Relaxed structures: Ga4Al2AsSb5

In Ga4Al2AsSb5, one Ga atom in 12 (site 2 of 4) was replaced by B, In or Sn. All runs used one cell of 36 atoms, in which the atoms and the lattice relaxed.

Ga4Al2AsSb5 (P1), relaxed in r2SCAN (our DFT code):
36
Lattice="-1.9682 4.2934 8.3553 -9.3541 6.4413 -0.0018 -9.3549 -6.4424 -0.0001" pbc="T T T"
Sb -14.277 -2.148 1.042
Sb -4.922 -0.001 1.043
Sb -14.277 2.146 1.042
Ga -12.794 -0.001 1.388
Ga -3.439 2.146 1.388
Ga -12.793 4.293 1.387
Sb -8.357 -2.148 2.476
Sb -8.356 2.147 2.476
Sb -8.356 6.441 2.475
Ga -6.85 -0.001 2.894
Ga -16.204 2.146 2.893
Ga -6.849 4.294 2.893
Sb -11.893 -0.001 3.849
Sb -11.893 4.293 3.849
Sb -2.538 2.146 3.85
Al -10.389 -2.149 4.192
Al -10.388 2.146 4.192
Al -10.388 6.44 4.191
As -5.908 -0.001 5.218
As -15.262 2.146 5.217
As -5.908 4.294 5.218
Ga -13.928 -0.002 5.546
Ga -4.573 2.146 5.547
Ga -13.928 4.293 5.546
Sb -9.295 2.146 6.594
Sb -18.649 4.293 6.592
Sb -9.294 6.441 6.593
Al -7.768 -0.001 6.871
Al -17.122 2.146 6.87
Al -7.767 4.294 6.871
Sb -12.803 -0.002 7.976
Sb -12.803 4.293 7.975
Sb -12.802 8.587 7.975
Ga -11.283 2.145 8.344
Ga -20.637 4.292 8.342
Ga -11.282 6.44 8.343

Ga4Al2AsSb5 (P1), relaxed in PBEsol (our DFT code):
36
Lattice="-1.9586 4.2768 8.3306 -9.334 6.4168 -0.008 -9.3359 -6.4195 -0.0054" pbc="T T T"
Sb -14.249 -2.142 1.031
Sb -4.914 -0.001 1.037
Sb -14.248 2.137 1.03
Ga -12.762 -0.003 1.375
Ga -3.427 2.138 1.381
Ga -12.761 4.276 1.374
Sb -8.337 -2.141 2.463
Sb -8.336 2.138 2.462
Sb -8.335 6.417 2.461
Ga -6.832 -0.001 2.884
Ga -16.167 2.136 2.877
Ga -6.832 4.277 2.883
Sb -11.871 -0.003 3.833
Sb -2.536 2.138 3.839
Sb -11.87 4.276 3.832
Al -10.364 -2.142 4.174
Al -10.363 2.136 4.174
Al -10.363 6.415 4.173
As -5.887 -0.002 5.197
As -15.222 2.136 5.19
As -5.886 4.277 5.196
Ga -13.902 -0.003 5.525
Ga -4.567 2.137 5.531
Ga -13.901 4.275 5.524
Sb -9.273 2.138 6.572
Sb -18.608 4.276 6.565
Sb -9.272 6.416 6.571
Al -7.744 -0.002 6.846
Al -17.078 2.136 6.839
Al -7.743 4.277 6.845
Sb -12.77 -0.004 7.942
Sb -12.77 4.275 7.941
Sb -12.769 8.554 7.94
Ga -11.253 2.136 8.316
Ga -20.588 4.274 8.309
Ga -11.253 6.414 8.315

Ga4Al2AsSb5 (P1), relaxed in LDA (CP2K):
36
Lattice="-1.9422 4.2428 8.2553 -9.2497 6.3656 -0.0065 -9.2512 -6.3678 -0.0042" pbc="T T T"
Sb -14.118 -2.124 1.023
Sb -4.867 -0.001 1.028
Sb -14.117 2.12 1.022
Ga -12.647 -0.002 1.366
Ga -3.397 2.121 1.371
Ga -12.647 4.242 1.365
Sb -8.263 -2.124 2.441
Sb -8.263 2.121 2.44
Sb -8.262 6.365 2.439
Ga -16.024 2.119 2.848
Ga -6.774 -0.002 2.853
Ga -6.774 4.243 2.852
Sb -11.757 -0.002 3.801
Sb -2.506 2.121 3.806
Sb -11.756 4.242 3.8
Al -10.27 -2.125 4.137
Al -10.269 2.12 4.136
Al -10.269 6.364 4.135
As -15.088 2.119 5.147
As -5.838 -0.002 5.153
As -5.837 4.243 5.152
Ga -13.772 -0.003 5.477
Ga -4.521 2.12 5.482
Ga -13.771 4.241 5.476
Sb -9.189 2.121 6.511
Sb -18.439 4.242 6.505
Sb -9.188 6.366 6.51
Al -7.681 -0.001 6.79
Al -16.931 2.12 6.784
Al -7.68 4.243 6.789
Sb -12.656 -0.003 7.873
Sb -12.655 4.242 7.873
Sb -12.655 8.486 7.872
Ga -11.155 2.119 8.24
Ga -20.405 4.24 8.235
Ga -11.155 6.364 8.239

B substituting for Ga (site 2 of 4) in Ga4Al2AsSb5 (P1), 1 in 12, relaxed in r2SCAN (our DFT code):
36
Lattice="-1.9593 4.259 8.2938 -9.2738 6.391 0.0064 -9.2747 -6.3923 0.0094" pbc="T T T"
Ga -9.228 2.14 0.04
Sb -4.894 0.005 1.042
Sb -14.177 -2.137 1.056
Sb -14.174 2.129 1.051
Ga -3.392 2.132 1.287
Ga -12.696 4.261 1.386
Ga -12.719 -0.005 1.482
Sb -8.331 6.416 2.405
Sb -8.314 -2.166 2.476
Sb -8.294 2.141 2.531
Ga -6.811 -0.019 2.884
Ga -16.042 2.083 2.946
Ga -6.787 4.324 2.922
Sb -2.512 2.136 3.756
Sb -11.801 4.255 3.842
Sb -11.998 -0.002 4.017
Al -10.357 -2.095 4.181
Al -10.362 2.09 4.207
Al -10.309 6.393 4.16
As -5.838 -0.014 5.182
As -14.989 1.874 5.239
As -5.723 4.524 5.212
B -13.809 0.001 5.506
Ga -4.521 2.201 5.469
Ga -13.79 4.181 5.569
Sb -9.168 2.164 6.542
Sb -18.441 4.225 6.525
Sb -9.245 6.389 6.56
Al -7.694 -0.003 6.81
Al -16.921 2.067 6.817
Al -7.642 4.322 6.806
Sb -12.794 0.002 7.661
Sb -12.706 8.519 7.909
Sb -12.701 4.25 8.017
Ga -11.218 -2.105 8.195
Ga -11.192 2.086 8.249

B substituting for Ga (site 2 of 4) in Ga4Al2AsSb5 (P1), 1 in 12, relaxed in PBEsol (our DFT code):
36
Lattice="-1.9506 4.2388 8.2678 -9.25 6.3619 0.0017 -9.2514 -6.364 0.0062" pbc="T T T"
Ga -9.204 2.132 0.046
Sb -14.149 -2.129 1.048
Sb -4.887 0.006 1.038
Sb -14.144 2.119 1.041
Ga -3.377 2.123 1.274
Ga -12.66 4.242 1.374
Ga -12.684 -0.007 1.474
Sb -8.312 6.39 2.387
Sb -8.291 -2.163 2.465
Sb -8.269 2.134 2.527
Ga -6.793 -0.023 2.878
Ga -15.995 2.07 2.942
Ga -6.768 4.31 2.92
Sb -2.51 2.127 3.739
Sb -11.777 4.234 3.827
Sb -11.98 -0.003 4.006
Al -10.282 6.363 4.143
Al -10.331 -2.083 4.163
Al -10.338 2.076 4.19
As -5.81 -0.016 5.162
As -14.932 1.848 5.22
As -5.691 4.521 5.194
Ga -4.519 2.199 5.446
B -13.773 0 5.485
Ga -13.762 4.153 5.554
Sb -9.139 2.159 6.517
Sb -18.388 4.2 6.495
Sb -9.226 6.36 6.539
Al -7.667 -0.002 6.781
Al -16.867 2.05 6.785
Al -7.61 4.308 6.778
Sb -12.761 0.001 7.615
Sb -12.672 8.479 7.872
Sb -12.663 4.227 7.992
Ga -11.186 -2.095 8.16
Ga -11.155 2.07 8.22

B substituting for Ga (site 2 of 4) in Ga4Al2AsSb5 (P1), 1 in 12, relaxed in LDA (CP2K):
36
Lattice="-1.9331 4.2058 8.1955 -9.1674 6.3116 0.0019 -9.1688 -6.3136 0.0057" pbc="T T T"
Ga -9.122 2.115 0.04
Sb -14.019 -2.112 1.037
Sb -4.84 0.005 1.027
Sb -14.016 2.103 1.031
Ga -3.348 2.105 1.27
Ga -12.544 4.208 1.363
Ga -12.57 -0.006 1.457
Sb -8.22 -2.143 2.443
Sb -8.237 6.338 2.371
Sb -8.199 2.116 2.501
Ga -6.734 -0.021 2.845
Ga -15.856 2.057 2.91
Ga -6.71 4.272 2.888
Sb -2.481 2.109 3.712
Sb -11.666 4.201 3.795
Sb -11.863 -0.003 3.966
Al -10.237 -2.068 4.126
Al -10.187 6.312 4.107
Al -10.243 2.062 4.152
As -5.764 -0.015 5.118
As -5.645 4.477 5.149
As -14.805 1.842 5.175
B -13.644 0 5.437
Ga -4.477 2.179 5.399
Ga -13.638 4.124 5.503
Sb -18.227 4.17 6.438
Sb -9.06 2.139 6.458
Sb -9.138 6.31 6.479
Al -7.606 -0.002 6.727
Al -16.723 2.038 6.73
Al -7.549 4.27 6.723
Sb -12.645 0.001 7.559
Sb -12.557 8.413 7.803
Sb -12.549 4.196 7.918
Ga -11.088 -2.078 8.093
Ga -11.059 2.055 8.149

In substituting for Ga (site 2 of 4) in Ga4Al2AsSb5 (P1), 1 in 12, relaxed in r2SCAN (our DFT code):
36
Lattice="-1.9735 4.3103 8.3843 -9.3869 6.4669 -0.0038 -9.3876 -6.4679 -0.002" pbc="T T T"
Ga -9.349 -2.139 0.004
Ga -18.723 -0.014 0.024
Sb -14.318 -2.154 1.039
Sb -4.935 -0.003 1.045
Sb -14.318 2.155 1.04
Ga -12.825 0.001 1.35
Ga -3.462 2.154 1.432
Ga -12.834 4.31 1.39
Sb -8.372 -2.141 2.478
Sb -8.38 2.152 2.455
Sb -8.364 6.456 2.507
Ga -6.865 0.007 2.903
Ga -16.27 2.173 2.872
Ga -6.873 4.285 2.884
Sb -11.837 -0.001 3.774
Sb -2.551 2.154 3.892
Sb -11.93 4.312 3.855
Al -10.401 -2.172 4.2
Al -10.398 2.171 4.189
Al -10.421 6.465 4.206
As -5.934 0.004 5.238
As -15.384 2.266 5.21
As -5.993 4.193 5.224
Ga -13.984 4.341 5.539
In -13.983 -0.003 5.568
Ga -4.594 2.124 5.585
Sb -9.349 2.14 6.62
Sb -18.736 4.325 6.626
Sb -9.317 6.466 6.611
Al -7.799 -0.001 6.899
Al -17.207 2.18 6.897
Al -7.822 4.285 6.902
Sb -12.847 4.312 7.962
Sb -12.843 8.621 8.009
Sb -12.805 -0.004 8.126
Ga -11.324 6.46 8.353

In substituting for Ga (site 2 of 4) in Ga4Al2AsSb5 (P1), 1 in 12, relaxed in PBEsol (our DFT code):
36
Lattice="-1.9642 4.2953 8.3556 -9.3602 6.4448 -0.008 -9.3625 -6.4481 -0.005" pbc="T T T"
Ga -9.326 -2.132 0.002
Ga -18.672 -0.017 0.019
Sb -14.278 -2.149 1.028
Sb -4.922 -0.004 1.039
Sb -14.278 2.146 1.029
Ga -12.789 -0.001 1.341
Ga -3.452 2.146 1.426
Ga -12.797 4.294 1.38
Sb -8.355 2.143 2.441
Sb -8.346 -2.134 2.465
Sb -8.338 6.433 2.494
Ga -6.845 0.007 2.893
Ga -16.224 2.162 2.855
Ga -6.852 4.27 2.871
Sb -11.806 -0.003 3.76
Sb -11.898 4.296 3.838
Sb -2.545 2.146 3.88
Al -10.371 -2.169 4.182
Al -10.366 2.163 4.172
Al -10.391 6.443 4.187
As -5.91 0.003 5.216
As -15.335 2.255 5.183
As -5.969 4.18 5.2
In -13.946 -0.005 5.548
Ga -13.947 4.324 5.517
Ga -4.581 2.116 5.57
Sb -9.321 2.131 6.597
Sb -18.682 4.309 6.598
Sb -9.287 6.445 6.586
Al -7.772 -0.002 6.872
Al -17.155 2.17 6.867
Al -7.796 4.27 6.875
Sb -12.808 4.296 7.928
Sb -12.802 8.591 7.977
Sb -12.766 -0.007 8.094
Ga -11.289 6.436 8.321

In substituting for Ga (site 2 of 4) in Ga4Al2AsSb5 (P1), 1 in 12, relaxed in LDA (CP2K):
36
Lattice="-1.9489 4.2588 8.2846 -9.2749 6.3898 -0.005 -9.2763 -6.3918 -0.0027" pbc="T T T"
Ga -9.241 -2.113 0.004
Ga -18.502 -0.015 0.021
Sb -14.148 -2.129 1.023
Sb -4.878 -0.004 1.031
Sb -14.148 2.129 1.024
Ga -12.673 0 1.335
Ga -3.421 2.127 1.414
Ga -12.68 4.258 1.373
Sb -8.273 -2.116 2.447
Sb -8.281 2.125 2.424
Sb -8.265 6.379 2.474
Ga -16.078 2.145 2.83
Ga -6.792 4.235 2.844
Ga -6.785 0.007 2.865
Sb -11.694 -0.002 3.732
Sb -2.517 2.128 3.845
Sb -11.784 4.26 3.808
Al -10.275 -2.148 4.149
Al -10.272 2.144 4.138
Al -10.295 6.388 4.153
As -15.2 2.237 5.145
As -5.86 0.004 5.175
As -5.919 4.144 5.16
In -13.816 -0.003 5.502
Ga -4.533 2.099 5.522
Ga -13.813 4.289 5.474
Sb -9.237 2.114 6.541
Sb -18.512 4.272 6.545
Sb -9.206 6.389 6.53
Al -7.708 -0.001 6.82
Al -17.005 2.151 6.817
Al -7.732 4.235 6.823
Sb -12.693 4.26 7.867
Sb -12.687 8.518 7.914
Sb -12.652 -0.005 8.027
Ga -11.19 6.381 8.254

Sn substituting for Ga (site 2 of 4) in Ga4Al2AsSb5 (P1), 1 in 12, relaxed in r2SCAN (our DFT code):
36
Lattice="-1.969 4.3546 8.3601 -9.3711 6.5383 -0.0076 -9.3695 -6.5361 -0.0016" pbc="T T T"
Ga -9.312 6.503 0.018
Sb -14.282 -2.176 1.036
Sb -4.918 -0.011 1.043
Sb -14.285 2.19 1.039
Ga -12.816 0.009 1.353
Ga -3.465 2.172 1.414
Ga -12.801 4.359 1.384
Sb -8.369 -2.156 2.463
Sb -8.363 2.167 2.45
Sb -8.327 6.529 2.5
Ga -6.861 0.005 2.89
Ga -16.252 2.219 2.852
Ga -6.869 4.318 2.869
Sb -11.81 0.001 3.785
Sb -2.535 2.163 3.873
Sb -11.9 4.371 3.852
Al -10.392 -2.21 4.195
Al -10.387 2.21 4.185
Al -10.39 6.536 4.186
As -5.928 0.006 5.22
As -15.349 2.389 5.185
As -5.974 4.139 5.207
Sn -14.052 -0.006 5.541
Ga -13.972 4.444 5.522
Ga -4.587 2.094 5.563
Sb -9.325 2.161 6.606
Sb -18.689 4.375 6.604
Sb -9.272 6.536 6.588
Al -7.785 0.001 6.881
Al -17.171 2.215 6.872
Al -7.805 4.319 6.881
Sb -12.823 4.372 7.944
Sb -12.804 8.701 7.979
Sb -12.757 -0.014 8.104
Ga -11.316 2.211 8.349
Ga -11.291 6.527 8.328

Sn substituting for Ga (site 2 of 4) in Ga4Al2AsSb5 (P1), 1 in 12, relaxed in PBEsol (our DFT code):
36
Lattice="-1.958 4.3365 8.3415 -9.3461 6.4995 -0.008 -9.3538 -6.5107 -0.0094" pbc="T T T"
Ga -9.316 -2.132 -0.007
Ga -9.286 6.462 0.017
Sb -14.255 -2.176 1.022
Sb -4.909 -0.012 1.036
Sb -14.254 2.17 1.029
Ga -12.791 -0.003 1.342
Ga -3.456 2.159 1.41
Ga -12.771 4.329 1.376
Sb -8.346 2.15 2.439
Sb -8.342 -2.144 2.46
Sb -8.312 6.49 2.49
Ga -16.218 2.188 2.83
Ga -6.838 0.006 2.885
Ga -6.855 4.293 2.851
Sb -11.784 -0.004 3.767
Sb -11.877 4.342 3.84
Sb -2.534 2.155 3.865
Al -10.368 -2.207 4.179
Al -10.36 2.196 4.173
Al -10.367 6.498 4.174
As -5.902 0.006 5.205
As -15.319 2.353 5.158
As -5.956 4.137 5.181
Sn -14.002 -0.01 5.539
Ga -13.935 4.401 5.509
Ga -4.571 2.091 5.557
Sb -9.296 2.149 6.588
Sb -18.641 4.346 6.582
Sb -9.254 6.501 6.572
Al -17.133 2.188 6.848
Al -7.759 -0.001 6.858
Al -7.78 4.302 6.861
Sb -12.792 4.343 7.922
Sb -12.766 8.654 7.962
Sb -12.714 -0.009 8.094
Ga -11.264 6.486 8.307

Sn substituting for Ga (site 2 of 4) in Ga4Al2AsSb5 (P1), 1 in 12, relaxed in LDA (CP2K):
36
Lattice="-1.9417 4.2992 8.2684 -9.2611 6.4439 -0.0063 -9.2687 -6.4548 -0.0075" pbc="T T T"
Ga -9.205 6.408 0.013
Sb -14.127 -2.157 1.016
Sb -4.865 -0.012 1.029
Sb -14.126 2.152 1.022
Ga -12.676 -0.002 1.334
Ga -3.425 2.14 1.396
Ga -12.655 4.292 1.367
Sb -8.271 -2.129 2.44
Sb -8.272 2.133 2.423
Sb -8.242 6.437 2.465
Ga -16.072 2.167 2.808
Ga -6.796 4.261 2.826
Ga -6.781 0.004 2.858
Sb -11.676 -0.003 3.739
Sb -2.505 2.137 3.828
Sb -11.764 4.305 3.808
Al -10.273 -2.188 4.144
Al -10.265 2.177 4.139
Al -10.272 6.442 4.138
As -15.176 2.323 5.121
As -5.9 4.111 5.141
As -5.851 0.005 5.163
Sn -13.868 -0.011 5.487
Ga -4.525 2.074 5.507
Ga -13.803 4.361 5.466
Sb -9.21 2.133 6.53
Sb -18.47 4.306 6.525
Sb -9.174 6.445 6.515
Al -7.694 -0.001 6.803
Al -16.981 2.166 6.796
Al -7.714 4.269 6.807
Sb -12.675 4.306 7.859
Sb -12.652 8.58 7.894
Sb -12.607 -0.009 8.013
Ga -11.164 6.433 8.239
Ga -11.174 2.182 8.26
